Relaxed structures: CdH2O2

A uniaxial stress strained CdH2O2 along [11-20]. Positive strain is tensile. The atoms and the rest of the lattice relaxed, so that the only stress is the imposed one.

CdH2O2 (P-3m1), relaxed in LDA (CP2K):
{"group": "P-3m1", "cell": {"a": 3.48, "c": 4.436}, "sites": [["Cd", "1a", 0, 0, 0], ["H", "2d", "1/3", "2/3", 0.4686], ["O", "2d", "1/3", "2/3", 0.247]]}

CdH2O2 (P-3m1), +1.5% uniaxial strain along [11-20], relaxed in r2SCAN+rVV10 (VASP):
{"group": "C2/m", "cell": {"a": 6.041, "b": 3.563, "c": 4.534, "beta": 90.11}, "sites": [["Cd", "2a", 0, 0, 0], ["H", "4i", 0.1671, 0.5, 0.457], ["O", "4i", 0.1652, 0.5, 0.2433]]}

CdH2O2 (P-3m1), +1.5% uniaxial strain along [11-20], relaxed in rev-vdW-DF2 (VASP):
{"group": "C2/m", "cell": {"a": 6.1, "b": 3.598, "c": 4.594, "beta": 90.01}, "sites": [["Cd", "2a", 0, 0, 0], ["H", "4i", 0.1673, 0.5, 0.4532], ["O", "4i", 0.1653, 0.5, 0.2401]]}

CdH2O2 (P-3m1), +1.5% uniaxial strain along [11-20], relaxed in LDA (CP2K):
{"group": "C2/m", "cell": {"a": 5.985, "b": 3.532, "c": 4.418, "beta": 90.0}, "sites": [["Cd", "2a", 0, 0, 0], ["H", "4i", 0.1668, 0.5, 0.5312], ["O", "4i", 0.165, 0.5, 0.7536]]}

CdH2O2 (P-3m1), +3% uniaxial strain along [11-20], relaxed in r2SCAN+rVV10 (VASP):
{"group": "C2/m", "cell": {"a": 6.001, "b": 3.616, "c": 4.518, "beta": 90.2}, "sites": [["Cd", "2a", 0, 0, 0], ["H", "4i", 0.1677, 0.5, 0.457], ["O", "4i", 0.1639, 0.5, 0.2426]]}

CdH2O2 (P-3m1), +3% uniaxial strain along [11-20], relaxed in rev-vdW-DF2 (VASP):
{"group": "C2/m", "cell": {"a": 6.06, "b": 3.651, "c": 4.581, "beta": 90.01}, "sites": [["Cd", "2a", 0, 0, 0], ["H", "4i", 0.1679, 0.5, 0.4531], ["O", "4i", 0.164, 0.5, 0.2393]]}

CdH2O2 (P-3m1), +3% uniaxial strain along [11-20], relaxed in LDA (CP2K):
{"group": "C2/m", "cell": {"a": 5.945, "b": 3.585, "c": 4.404, "beta": 90.07}, "sites": [["Cd", "2a", 0, 0, 0], ["H", "4i", 0.1666, 0.5, 0.5314], ["O", "4i", 0.1632, 0.5, 0.7545]]}

CdH2O2 (P-3m1), +4.5% uniaxial strain along [11-20], relaxed in r2SCAN+rVV10 (VASP):
{"group": "C2/m", "cell": {"a": 5.96, "b": 3.669, "c": 4.505, "beta": 90.26}, "sites": [["Cd", "2a", 0, 0, 0], ["H", "4i", 0.1683, 0.5, 0.4569], ["O", "4i", 0.1627, 0.5, 0.2418]]}

CdH2O2 (P-3m1), +4.5% uniaxial strain along [11-20], relaxed in rev-vdW-DF2 (VASP):
{"group": "C2/m", "cell": {"a": 6.019, "b": 3.705, "c": 4.569, "beta": 90.04}, "sites": [["Cd", "2a", 0, 0, 0], ["H", "4i", 0.1685, 0.5, 0.5471], ["O", "4i", 0.1628, 0.5, 0.7614]]}

CdH2O2 (P-3m1), +4.5% uniaxial strain along [11-20], relaxed in LDA (CP2K):
{"group": "C2/m", "cell": {"a": 5.903, "b": 3.637, "c": 4.392, "beta": 90.15}, "sites": [["Cd", "2a", 0, 0, 0], ["H", "4i", 0.1667, 0.5, 0.5316], ["O", "4i", 0.1616, 0.5, 0.7553]]}

CdH2O2 (P-3m1), +4.5% uniaxial strain along [11-20], other dimensions held, relaxed in r2SCAN+rVV10 (VASP):
{"group": "C2/m", "cell": {"a": 6.081, "b": 3.669, "c": 4.55, "beta": 90.0}, "sites": [["Cd", "2a", 0, 0, 0], ["H", "4i", 0.1676, 0.5, 0.5497], ["O", "4i", 0.164, 0.5, 0.7628]]}

CdH2O2 (P-3m1), +4.5% uniaxial strain along [11-20], other dimensions held, relaxed in rev-vdW-DF2 (VASP):
{"group": "C2/m", "cell": {"a": 6.14, "b": 3.705, "c": 4.611, "beta": 90.0}, "sites": [["Cd", "2a", 0, 0, 0], ["H", "4i", 0.1684, 0.5, 0.5535], ["O", "4i", 0.1647, 0.5, 0.7659]]}

CdH2O2 (P-3m1), +4.5% uniaxial strain along [11-20], other dimensions held, relaxed in LDA (CP2K):
{"group": "C2/m", "cell": {"a": 6.028, "b": 3.637, "c": 4.435, "beta": 90.0}, "sites": [["Cd", "2a", 0, 0, 0], ["H", "4i", 0.1675, 0.5, 0.5385], ["O", "4i", 0.164, 0.5, 0.76]]}
